Relaxed structures: LiZrRhSn

Films of LiZrRhSn with (110) faces were cut to different thicknesses. Each has the bulk's composition, and bare surfaces. The in-plane lattice was held at the bulk's, and all atoms relaxed.

The (110) surface of LiZrRhSn (F-43m), 4.5 Å film, relaxed in r2SCAN:
8
Lattice="6.4421 0 0 0 4.5552 0 0 0 15.2615" pbc="T T F"
Li 2.536 2.278 5.049
Sn 1.823 0 6.361
Rh 0.245 2.278 6.668
Zr 5.059 0 6.781
Zr 1.838 2.278 8.481
Rh 3.466 0 8.593
Sn 5.044 2.278 8.9
Li 5.758 0 10.213

The (110) surface of LiZrRhSn (F-43m), 4.5 Å film, relaxed in PBEsol:
8
Lattice="6.3965 0 0 0 4.523 0 0 0 15.2615" pbc="T T F"
Li 2.627 2.262 5.166
Sn 1.765 0 6.399
Rh 0.209 2.262 6.653
Zr 4.993 0 6.766
Zr 1.795 2.262 8.495
Rh 3.407 0 8.608
Sn 4.963 2.262 8.862
Li 5.826 0 10.095

The (110) surface of LiZrRhSn (F-43m), 6.8 Å film, relaxed in r2SCAN:
12
Lattice="6.4421 0 0 0 4.5552 0 0 0 17.523" pbc="T T F"
Li 2.47 2.278 5.138
Sn 1.757 0 6.411
Zr 4.939 0 6.58
Rh 0.127 2.278 6.716
Li 0.205 0 8.762
Rh 3.464 0 8.762
Zr 1.834 2.278 8.762
Sn 4.901 2.278 8.762
Rh 0.127 2.278 10.807
Zr 4.939 0 10.943
Sn 1.757 0 11.112
Li 2.47 2.278 12.385

The (110) surface of LiZrRhSn (F-43m), 6.8 Å film, relaxed in PBEsol:
12
Lattice="6.3965 0 0 0 4.523 0 0 0 17.523" pbc="T T F"
Li 2.576 2.262 5.27
Sn 1.713 0 6.448
Zr 4.885 0 6.58
Rh 0.104 2.262 6.715
Li 0.161 0 8.762
Rh 3.418 0 8.762
Zr 1.801 2.262 8.762
Sn 4.847 2.262 8.762
Rh 0.104 2.262 10.808
Zr 4.885 0 10.943
Sn 1.713 0 11.075
Li 2.576 2.262 12.253

The (110) surface of LiZrRhSn (F-43m), 9.0 Å film, relaxed in r2SCAN:
16
Lattice="6.4421 0 0 0 4.5552 0 0 0 19.7845" pbc="T T F"
Li 2.363 2.278 5.077
Sn 1.727 0 6.387
Zr 4.876 0 6.617
Rh 0.08 2.278 6.701
Zr 1.798 2.278 8.626
Li 0.144 0 8.78
Rh 3.412 0 8.778
Sn 4.927 2.278 8.799
Sn 1.706 0 10.985
Rh 0.191 2.278 11.006
Li 3.365 2.278 11.005
Zr 5.019 0 11.158
Rh 3.301 0 13.084
Zr 1.655 2.278 13.167
Sn 4.948 2.278 13.398
Li 5.584 0 14.708

The (110) surface of LiZrRhSn (F-43m), 9.0 Å film, relaxed in PBEsol:
16
Lattice="6.3965 0 0 0 4.523 0 0 0 19.7845" pbc="T T F"
Li 2.5 2.262 5.213
Sn 1.686 0 6.433
Zr 4.822 0 6.618
Rh 0.058 2.262 6.699
Zr 1.762 2.262 8.655
Li 0.116 0 8.785
Rh 3.369 0 8.784
Sn 4.876 2.262 8.804
Sn 1.678 0 10.98
Rh 0.171 2.262 11.001
Li 3.315 2.262 11
Zr 4.96 0 11.13
Rh 3.256 0 13.085
Zr 1.624 2.262 13.167
Sn 4.885 2.262 13.351
Li 5.698 0 14.572
